Relaxed structures: NaC2O2

In NaC2O2, every O atom was replaced by S or Se. Each began in the structure of NaC2O2, and the atoms and the lattice relaxed within its symmetry.

NaC2S2 (C2/m), relaxed in PBEsol (our DFT code):
{"group": "C2/m", "cell": {"a": 13.871, "b": 7.74, "c": 4.211, "beta": 106.6}, "sites": [["C", "8j", 0.0548, 0.4057, 0.0568], ["Na", "4i", 0.1772, 0, 0.6822], ["S", "8j", 0.1496, 0.2662, 0.1547]]}

NaC2S2 (C2/m), relaxed in r2SCAN (our DFT code):
{"group": "C2/m", "cell": {"a": 14.008, "b": 7.757, "c": 4.195, "beta": 105.35}, "sites": [["C", "8j", 0.0537, 0.406, 0.058], ["Na", "4i", 0.18, 0, 0.6897], ["S", "8j", 0.1464, 0.2667, 0.1572]]}

NaC2S2 (C2/m), relaxed in AM05 (SIESTA):
{"group": "C2/m", "cell": {"a": 14.095, "b": 7.785, "c": 4.387, "beta": 107.19}, "sites": [["C", "8j", 0.055, 0.4048, 0.0567], ["Na", "4i", 0.1804, 0, 0.6846], ["S", "8j", 0.1494, 0.264, 0.1536]]}

NaC2Se2 (C2/m), relaxed in PBEsol+D3 (GPAW):
{"group": "C2/m", "cell": {"a": 14.213, "b": 8.177, "c": 4.155, "beta": 105.53}, "sites": [["C", "8j", 0.0529, 0.4108, 0.0559], ["Na", "4i", 0.1666, 0, 0.6754], ["Se", "8j", 0.1539, 0.2687, 0.1617]]}

NaC2Se2 (C2/m), relaxed in r2SCAN (our DFT code):
{"group": "C2/m", "cell": {"a": 14.518, "b": 8.168, "c": 4.393, "beta": 105.77}, "sites": [["C", "8j", 0.0517, 0.411, 0.0555], ["Na", "4i", 0.1765, 0, 0.6875], ["Se", "8j", 0.1496, 0.2675, 0.1599]]}

NaC2Se2 (C2/m), relaxed in AM05 (SIESTA):
{"group": "C2/m", "cell": {"a": 14.641, "b": 8.186, "c": 4.587, "beta": 107.19}, "sites": [["C", "8j", 0.0527, 0.4096, 0.0548], ["Na", "4i", 0.178, 0, 0.685], ["Se", "8j", 0.152, 0.2641, 0.1571]]}
